Computed properties of AuAlSSe (Pm)

This crystal was modelled from InGaSSe (Pm; itself made from InSe by substitution) by replacing Ga by Al, then replacing In by Au.

We optimised the atoms and lattice with plane-wave r2SCAN+D3(BJ), keeping the symmetry. For comparison we relaxed it with the hybrid HSE06+D3(BJ) and rVV10.

Computing times, on virtual CPUs of a shared Intel Xeon server
Method | k-points | One run
r2SCAN+D3(BJ) | 6×10×5 | 3.1 min on 2 CPUs
rVV10 | 6×10×5 | 3.4 min on 1 CPU
HISS | 4×6×3 | 2.6 min on 2 CPUs
HSE06+D3(BJ) | 6×10×5 | 3.7 min on 8 CPUs
One run is the wall time to compute the 8-atom cell from scratch, at fixed geometry with those k-points, plus any analysis of its bands, orbitals and charges, which differs between methods.

An atom moved by 2.1 Å as the cell relaxed, so its bonds may not be those that it was built with. The formation energy's elemental references include the S8 molecule. HSE06+D3(BJ): In tests on layered crystals, this functional made a layer's own lattice about 1% too small, and put the layers about 3% too close.

The crystal is monoclinic, Pm (No. 6), with a = 6.459 Å, b = 3.650 Å, c = 8.466 Å, β = 111.6°. Its sites are S 1a (0.599, 0, 0.966), 1b (0.107, 1/2, 0.107); Al 1a (0.830, 0, 0.617), 1a (0.960, 0, 0.944); Se 1a (0.417, 0, 0.553), 1b (0.877, 1/2, 0.446); Au 1b (0.491, 1/2, 0.768), 1b (0.488, 1/2, 0.253).

Property | Method and value
Band gap (eV) | r2SCAN+D3(BJ) gives 0.18, HSE06+D3(BJ) gives 0.55, rVV10 gives 0.05
Formation energy (eV/atom) | r2SCAN+D3(BJ) gives −0.450, HSE06+D3(BJ) gives −0.400, rVV10 gives −0.416
Volume per atom (Å³) | r2SCAN+D3(BJ) gives 23.19, HSE06+D3(BJ) gives 22.13, rVV10 gives 24.01
Harmonic-mean electron mass (m_e) | HSE06+D3(BJ) gives 0.316
Harmonic-mean hole mass (m_e) | HSE06+D3(BJ) gives 0.58

The hybrid HISS in a DFT program disagrees on the band gap, giving 0.84 eV.

At 0 K, r2SCAN+D3(BJ) finds no imaginary vibration at the zone centre.